Relaxed structures: YF3

Biaxial strain was applied to YF3 in the (001) plane. Positive strain is tensile. The atoms and the rest of the lattice relaxed, so that the only stress is the imposed one.

YF3 (Pnma), relaxed in PBE (Quantum ESPRESSO):
{"group": "Pnma", "cell": {"a": 6.193, "b": 6.921, "c": 4.821}, "sites": [["F", "4c", 0.0375, 0.25, 0.8647], ["F", "8d", 0.16, 0.0643, 0.3463], ["Y", "4c", 0.1361, 0.75, 0.5372]]}

YF3 (Pnma), +1.5% biaxial strain in the (001) plane, relaxed in PBE (Quantum ESPRESSO):
{"group": "Pnma", "cell": {"a": 6.286, "b": 7.025, "c": 4.664}, "sites": [["F", "4c", 0.0346, 0.25, 0.8771], ["F", "8d", 0.1606, 0.0647, 0.3534], ["Y", "4c", 0.1341, 0.75, 0.5438]]}

YF3 (Pnma), +3% biaxial strain in the (001) plane, relaxed in PBE (Quantum ESPRESSO):
{"group": "Pnma", "cell": {"a": 6.379, "b": 7.129, "c": 4.465}, "sites": [["F", "4c", 0.0264, 0.25, 0.8983], ["F", "8d", 0.162, 0.0655, 0.3674], ["Y", "4c", 0.1318, 0.75, 0.5563]]}

YF3 (Pnma), +4.5% biaxial strain in the (001) plane, relaxed in PBE (Quantum ESPRESSO):
{"group": "Pnma", "cell": {"a": 6.472, "b": 7.233, "c": 4.357}, "sites": [["F", "4c", 0.0218, 0.25, 0.907], ["F", "8d", 0.1613, 0.0672, 0.3745], ["Y", "4c", 0.131, 0.75, 0.5645]]}

YF3 (Pnma), +4.5% biaxial strain in the (001) plane, other dimensions held, relaxed in PBE (Quantum ESPRESSO):
{"group": "Pnma", "cell": {"a": 6.472, "b": 7.233, "c": 4.821}, "sites": [["F", "4c", 0.0563, 0.25, 0.8442], ["F", "8d", 0.1511, 0.0681, 0.335], ["Y", "4c", 0.1334, 0.75, 0.5382]]}
